Relaxed structures: SrMg5In6

Films of SrMg5In6 with (010) faces were cut to different thicknesses. Each has the bulk's composition, and bare surfaces. Indices refer to the conventional cell of the ordered crystal (Cmmm). On the tetragonal axes of the simpler crystal in which Mg and Sr aren't told apart, (010) is of the type {110}. The in-plane lattice was held at the bulk's, and all atoms relaxed.

SrMg5In6 (Cmmm), relaxed in PBEsol:
{"group": "Cmmm", "cell": {"a": 4.709, "b": 14.158, "c": 8.627}, "sites": [["In", "4l", 0, 0.5, 0.2672], ["In", "8n", 0, 0.1719, 0.2635], ["Mg", "2d", 0, 0, 0.5], ["Mg", "4i", 0, 0.3237, 0], ["Mg", "4j", 0, 0.3315, 0.5], ["Sr", "2a", 0, 0, 0]]}

The (010) surface of SrMg5In6 (Cmmm), 7.1 Å film, relaxed in r2SCAN:
12
Lattice="8.8027 0 0 0 4.7135 0 0 0 17.9919" pbc="T T F"
Mg 0 0 6.461
Mg 4.401 0 6.543
In 2.384 2.357 6.469
In 6.419 2.357 6.469
In 2.425 0 8.996
In 6.378 0 8.996
Sr 0 2.357 8.996
Mg 4.401 2.357 8.996
Mg 4.401 0 11.449
Mg 0 0 11.531
In 2.384 2.357 11.523
In 6.419 2.357 11.523

The (010) surface of SrMg5In6 (Cmmm), 7.1 Å film, relaxed in PBEsol:
12
Lattice="8.6276 0 0 0 4.709 0 0 0 17.9919" pbc="T T F"
Mg 0 0 6.511
Mg 4.314 0 6.503
In 2.337 2.355 6.487
In 6.29 2.355 6.487
In 2.368 0 8.996
In 6.26 0 8.996
Sr 0 2.355 8.996
Mg 4.314 2.355 8.996
Mg 0 0 11.481
Mg 4.314 0 11.489
In 2.337 2.355 11.504
In 6.29 2.355 11.504

The (010) surface of SrMg5In6 (Cmmm), 14.2 Å film, relaxed in r2SCAN:
24
Lattice="8.8027 0 0 0 4.7135 0 0 0 25.0709" pbc="T T F"
Mg 0 0 6.482
Mg 4.401 0 6.54
In 2.452 2.357 6.536
In 6.351 2.357 6.536
In 2.377 0 8.895
In 6.426 0 8.895
Sr 0 2.357 8.964
Mg 4.401 2.357 9.052
Mg 4.401 0 11.366
In 2.312 2.357 11.441
In 6.49 2.357 11.441
Mg 0 0 11.507
In 2.312 0 13.63
In 6.49 0 13.63
Mg 0 2.357 13.563
Mg 4.401 2.357 13.705
Mg 4.401 0 16.019
Sr 0 0 16.107
In 2.377 2.357 16.176
In 6.426 2.357 16.176
In 2.452 0 18.535
In 6.351 0 18.535
Mg 4.401 2.357 18.531
Mg 0 2.357 18.589

The (010) surface of SrMg5In6 (Cmmm), 14.2 Å film, relaxed in PBEsol:
24
Lattice="8.6276 0 0 0 4.709 0 0 0 25.0709" pbc="T T F"
Mg 0 0 6.497
Mg 4.314 0 6.515
In 2.384 2.355 6.549
In 6.244 2.355 6.549
In 2.319 0 8.932
In 6.308 0 8.932
Sr 0 2.355 8.956
Mg 4.314 2.355 9.056
Mg 4.314 0 11.372
In 2.252 2.355 11.433
In 6.375 2.355 11.433
Mg 0 0 11.462
In 2.252 0 13.638
In 6.375 0 13.638
Mg 0 2.355 13.609
Mg 4.314 2.355 13.699
Mg 4.314 0 16.015
Sr 0 0 16.115
In 2.319 2.355 16.139
In 6.308 2.355 16.139
In 2.384 0 18.522
In 6.244 0 18.522
Mg 0 2.355 18.574
Mg 4.314 2.355 18.556

The (010) surface of SrMg5In6 (Cmmm), 21.2 Å film, relaxed in r2SCAN:
36
Lattice="8.8027 0 0 0 4.7135 0 0 0 32.1499" pbc="T T F"
Mg 0 0 6.457
In 2.439 2.357 6.577
In 6.364 2.357 6.577
Mg 4.401 0 6.697
Sr 0 2.357 8.967
In 2.36 0 9.052
In 6.443 0 9.052
Mg 4.401 2.357 9.099
Mg 4.401 0 11.42
Mg 0 0 11.506
In 2.301 2.357 11.463
In 6.502 2.357 11.463
Mg 0 2.357 13.557
In 2.316 0 13.651
In 6.487 0 13.651
Mg 4.401 2.357 13.708
Sr 0 0 16.075
Mg 4.401 0 16.075
In 2.333 2.357 16.075
In 6.469 2.357 16.075
Mg 4.401 2.357 18.442
In 2.316 0 18.499
In 6.487 0 18.499
Mg 0 2.357 18.593
Mg 0 0 20.643
Mg 4.401 0 20.73
In 2.301 2.357 20.687
In 6.502 2.357 20.687
In 2.36 0 23.098
In 6.443 0 23.098
Mg 4.401 2.357 23.051
Sr 0 2.357 23.183
Mg 4.401 0 25.453
In 2.439 2.357 25.573
In 6.364 2.357 25.573
Mg 0 0 25.693

The (010) surface of SrMg5In6 (Cmmm), 21.2 Å film, relaxed in PBEsol:
36
Lattice="8.6276 0 0 0 4.709 0 0 0 32.1499" pbc="T T F"
Mg 0 0 6.441
In 2.38 2.355 6.533
In 6.248 2.355 6.533
Mg 4.314 0 6.586
Sr 0 2.355 8.934
In 2.314 0 9.012
In 6.314 0 9.012
Mg 4.314 2.355 9.058
Mg 4.314 0 11.397
In 2.245 2.355 11.437
In 6.382 2.355 11.437
Mg 0 0 11.453
In 2.26 0 13.643
In 6.367 0 13.643
Mg 0 2.355 13.579
Mg 4.314 2.355 13.692
Sr 0 0 16.075
Mg 4.314 0 16.075
In 2.296 2.355 16.075
In 6.332 2.355 16.075
In 2.26 0 18.507
In 6.367 0 18.507
Mg 4.314 2.355 18.458
Mg 0 2.355 18.571
Mg 0 0 20.697
In 2.245 2.355 20.713
In 6.382 2.355 20.713
Mg 4.314 0 20.753
In 2.314 0 23.138
In 6.314 0 23.138
Mg 4.314 2.355 23.092
Sr 0 2.355 23.216
Mg 4.314 0 25.564
In 2.38 2.355 25.617
In 6.248 2.355 25.617
Mg 0 0 25.709
